YLuB4 (P6/mmm)

This crystal was derived from YB2 (P6/mmm) by making a 1 + 1 superlattice of Y and Lu (0001) planes.

Structure relaxed by r2SCAN in our DFT code. Relaxed separately: the hybrid HSE06 (our DFT code), PBEsol (our DFT code) and the machine-learned potential SevenNet-0.

Computing times, on virtual CPUs of a shared Intel Xeon server
Method | k-points | One run
r2SCAN (our DFT code) | 13×13×5 | 51 s on 1 CPU
r2SCAN (VASP) | 13×13×5 | not given
PBEsol (our DFT code) | 13×13×5 | 30 s on 1 CPU
MVS (VASP) | 13×13×5 | not given
SCAN (GPAW) | 13×13×5 | not given
HSE06 (our DFT code) | 12×12×5 | 88 s on 4 CPUs
HSE12s (our DFT code) | 12×12×5 | 96 s on 4 CPUs
SevenNet-0 | n/a | 1 s on 1 CPU
One run is the wall time to compute the 6-atom cell from scratch, at fixed geometry with those k-points, plus any analysis of its bands, orbitals and charges, which differs between methods.

HSE06 tends to make a metal's bands too wide and its moments too large, so a GGA is often nearer to measurement. The density of states is a broadened average over interpolated bands, and can be 20% or more from the value at the Fermi level itself.

The crystal is hexagonal, P6/mmm (No. 191), with a = 3.263 Å, c = 7.559 Å. Its sites are B 4h (1/3, 2/3, 0.242); Lu 1a (0, 0, 0); Y 1b (0, 0, 1/2).

Property | r2SCAN | HSE06 | PBEsol | SevenNet-0
Formation energy (eV/atom) | −0.708 | −0.672 | −0.690 | −0.666
Volume per atom (Å³) | 11.62 | 11.60 | 11.33 | 11.77
Bulk modulus (GPa) | 175 | 177 | 180 | 149
Density of states within 0.4 eV of E_F (states/eV per atom) | 0.28 | 0.23 | 0.31 | n/a
Shear modulus (GPa) | 171 | 178 | 174 | 106
Debye temperature from elasticity (K) | 697 | 711 | 699 | 555

It has no band gap in r2SCAN, and the states at the Fermi level are mainly Y d, B p and Lu d. It has none in HSE06 or HSE12s either.

At 0 K, PBEsol finds no imaginary vibration at the zone centre.